Relaxed structures: Zr2Ti2GeSi

One point defect at a time was put into Zr2Ti2GeSi: Si-on-Ge antisite; Ti-on-Zr antisite (next to 1 Ge and 4 Si); Ar interstitial. The perfect cell has 24 atoms. Its lattice was held, and the atoms relaxed.

A neutral Si-on-Ge antisite in Zr2Ti2GeSi (P4mm), 24-atom cell, relaxed in r2SCAN:
{"group": "I4mm", "cell": {"a": 7.624, "c": 14.757}, "sites": [["Ge", "2a", 0, 0, 0.8063], ["Ge", "4b", 0, 0.5, 0.3065], ["Si", "2a", 0, 0, 0.3059], ["Si", "8c", 0.2497, 0.2497, 0.0485], ["Ti", "8d", 0, 0.2482, 0.1766], ["Ti", "8d", 0, 0.2505, 0.6751], ["Zr", "2a", 0, 0, 0.4992], ["Zr", "2a", 0, 0, 0], ["Zr", "4b", 0, 0.5, 0.0005], ["Zr", "8c", 0.2485, 0.2485, 0.3569]]}

A neutral Si-on-Ge antisite in Zr2Ti2GeSi (P4mm), 24-atom cell, relaxed in PBEsol:
{"group": "I4mm", "cell": {"a": 7.539, "c": 14.684}, "sites": [["Ge", "2a", 0, 0, 0.8068], ["Ge", "4b", 0, 0.5, 0.3069], ["Si", "2a", 0, 0, 0.3063], ["Si", "8c", 0.2498, 0.2498, 0.048], ["Ti", "8d", 0, 0.2484, 0.1766], ["Ti", "8d", 0, 0.2503, 0.6753], ["Zr", "2a", 0, 0, 0.4984], ["Zr", "2a", 0, 0, 0.9992], ["Zr", "4b", 0, 0.5, 0.4997], ["Zr", "8c", 0.2485, 0.2485, 0.3575]]}

A neutral Ti-on-Zr antisite (next to 1 Ge and 4 Si) in Zr2Ti2GeSi (P4mm), 24-atom cell, relaxed in r2SCAN:
{"group": "I4mm", "cell": {"a": 7.624, "c": 14.757}, "sites": [["Ge", "2a", 0, 0, 0.3094], ["Ge", "2a", 0, 0, 0.8068], ["Ge", "4b", 0, 0.5, 0.3062], ["Si", "8c", 0.2463, 0.2463, 0.5476], ["Ti", "2a", 0, 0, 0.5033], ["Ti", "8d", 0, 0.2488, 0.6747], ["Ti", "8d", 0, 0.25, 0.1751], ["Zr", "2a", 0, 0, 0.0012], ["Zr", "4b", 0, 0.5, 0.0003], ["Zr", "8c", 0.2496, 0.2496, 0.3576]]}

A neutral Ti-on-Zr antisite (next to 1 Ge and 4 Si) in Zr2Ti2GeSi (P4mm), 24-atom cell, relaxed in PBEsol:
{"group": "I4mm", "cell": {"a": 7.539, "c": 14.684}, "sites": [["Ge", "2a", 0, 0, 0.3096], ["Ge", "2a", 0, 0, 0.8073], ["Ge", "4b", 0, 0.5, 0.3065], ["Si", "8c", 0.246, 0.246, 0.5472], ["Ti", "2a", 0, 0, 0.5017], ["Ti", "8d", 0, 0.2488, 0.6751], ["Ti", "8d", 0, 0.25, 0.1752], ["Zr", "2a", 0, 0, 0.0005], ["Zr", "4b", 0, 0.5, 0.4994], ["Zr", "8c", 0.2496, 0.2496, 0.3582]]}

A neutral Ar interstitial in Zr2Ti2GeSi (P4mm), 24-atom cell, relaxed in r2SCAN:
25
Lattice="0 -7.6243 0 -7.6243 0 0 3.8122 3.8122 -7.3785" pbc="T T T"
Zr 0 -3.783 -7.346
Zr 0 -0.029 -7.346
Ar -3.812 -1.906 -6.344
Zr -1.933 1.906 -5.315
Zr 1.933 1.906 -5.315
Zr -1.699 -1.906 -5.161
Zr 1.699 -1.906 -5.161
Ge 0 -3.904 -4.476
Ge 0 0.092 -4.476
Ge -3.812 -3.902 -4.414
Ge -3.812 0.09 -4.414
Ti -3.812 -1.906 -2.651
Ti -3.812 -5.718 -2.588
Ti -5.726 -3.809 -2.585
Ti -1.898 -3.809 -2.585
Ti 0 -1.906 -2.591
Ti -5.726 -0.003 -2.585
Ti -1.898 -0.003 -2.585
Ti 0 -5.718 -2.523
Si -5.61 -5.718 -0.828
Si -2.014 -5.718 -0.828
Si -5.628 -1.906 -0.766
Si -1.997 -1.906 -0.766
Zr 0 -3.58 -0.104
Zr 0 -0.232 -0.104

A neutral Ar interstitial in Zr2Ti2GeSi (P4mm), 24-atom cell, relaxed in PBEsol:
25
Lattice="0 -7.5392 0 -7.5392 0 0 3.7696 3.7696 -7.3419" pbc="T T T"
Zr 0 -3.746 -7.295
Zr 0 -0.024 -7.295
Ar -3.77 -1.885 -6.312
Zr -1.908 1.885 -5.3
Zr 1.908 1.885 -5.3
Zr -1.687 -1.885 -5.141
Zr 1.687 -1.885 -5.141
Ge 0 -3.866 -4.453
Ge 0 0.096 -4.453
Ge -3.77 -3.856 -4.408
Ge -3.77 0.086 -4.408
Ti -3.77 -5.654 -2.576
Ti -5.658 -3.769 -2.575
Ti -1.881 -3.769 -2.575
Ti -3.77 -1.885 -2.645
Ti 0 -1.885 -2.582
Ti -5.658 0 -2.575
Ti -1.881 0 -2.575
Ti 0 -5.654 -2.507
Si -5.552 -5.654 -0.805
Si -1.987 -5.654 -0.805
Si -5.559 -1.885 -0.761
Si -1.98 -1.885 -0.761
Zr 0 -3.548 -0.097
Zr 0 -0.222 -0.097
